Relaxed structures: K2SiF6

Films of K2SiF6 with (110) faces were cut to different thicknesses. Each has the bulk's composition, and bare surfaces. The in-plane lattice was held at the bulk's, and all atoms relaxed.

The (110) surface of K2SiF6 (Fm-3m), 5.7 Å film, relaxed in PBEsol (Quantum ESPRESSO):
18
Lattice="5.7078 0 0 0 8.072 0 0 0 18.2691" pbc="T T F"
F 1.615 4.036 6.658
F 4.093 4.036 6.658
K 0 2.168 7.79
F 2.854 2.33 7.842
Si 2.854 4.036 7.8
F 2.854 5.742 7.842
K 0 5.904 7.79
F 1.66 4.036 9.059
F 4.048 4.036 9.059
F 1.194 0 9.21
F 4.514 0 9.21
F 0 1.706 10.427
F 0 6.366 10.427
Si 0 0 10.469
K 2.854 1.868 10.479
K 2.854 6.204 10.479
F 1.239 0 11.611
F 4.469 0 11.611

The (110) surface of K2SiF6 (Fm-3m), 8.6 Å film, relaxed in PBEsol (Quantum ESPRESSO):
27
Lattice="5.7078 0 0 0 8.072 0 0 0 21.1334" pbc="T T F"
F 1.615 4.036 6.589
F 4.093 4.036 6.589
Si 2.854 4.036 7.728
K 0 2.184 7.815
F 2.854 2.329 7.788
F 2.854 5.743 7.788
K 0 5.888 7.815
F 1.652 4.036 8.98
F 4.056 4.036 8.98
F 1.201 0 9.354
F 4.507 0 9.354
Si 0 0 10.567
F 0 1.706 10.567
K 2.854 2.043 10.567
K 2.854 6.029 10.567
F 0 6.366 10.567
F 1.201 0 11.779
F 4.507 0 11.779
F 1.652 4.036 12.153
F 4.056 4.036 12.153
K 0 2.184 13.319
F 2.854 2.329 13.346
F 2.854 5.743 13.346
K 0 5.888 13.319
Si 2.854 4.036 13.405
F 1.615 4.036 14.544
F 4.093 4.036 14.544

The (110) surface of K2SiF6 (Fm-3m), 11.5 Å film, relaxed in PBEsol (Quantum ESPRESSO):
36
Lattice="5.7078 0 0 0 8.072 0 0 0 23.9976" pbc="T T F"
F 1.616 4.036 6.614
F 4.092 4.036 6.614
K 0 2.184 7.8
F 2.854 2.33 7.813
Si 2.854 4.036 7.757
F 2.854 5.742 7.813
K 0 5.888 7.8
F 1.653 4.036 9.009
F 4.055 4.036 9.009
F 1.198 0 9.288
F 4.509 0 9.288
Si 0 0 10.502
F 0 1.706 10.512
F 0 6.366 10.512
K 2.854 2.038 10.583
K 2.854 6.035 10.583
F 1.209 0 11.705
F 4.499 0 11.705
F 1.645 4.036 12.292
F 4.063 4.036 12.292
K 0 1.998 13.415
K 0 6.074 13.415
F 2.854 2.33 13.485
Si 2.854 4.036 13.496
F 2.854 5.742 13.485
F 1.655 4.036 14.71
F 4.052 4.036 14.71
F 1.201 0 14.988
F 4.507 0 14.988
Si 0 0 16.241
F 0 1.706 16.185
K 2.854 1.852 16.198
K 2.854 6.22 16.198
F 0 6.366 16.185
F 1.238 0 17.383
F 4.47 0 17.383
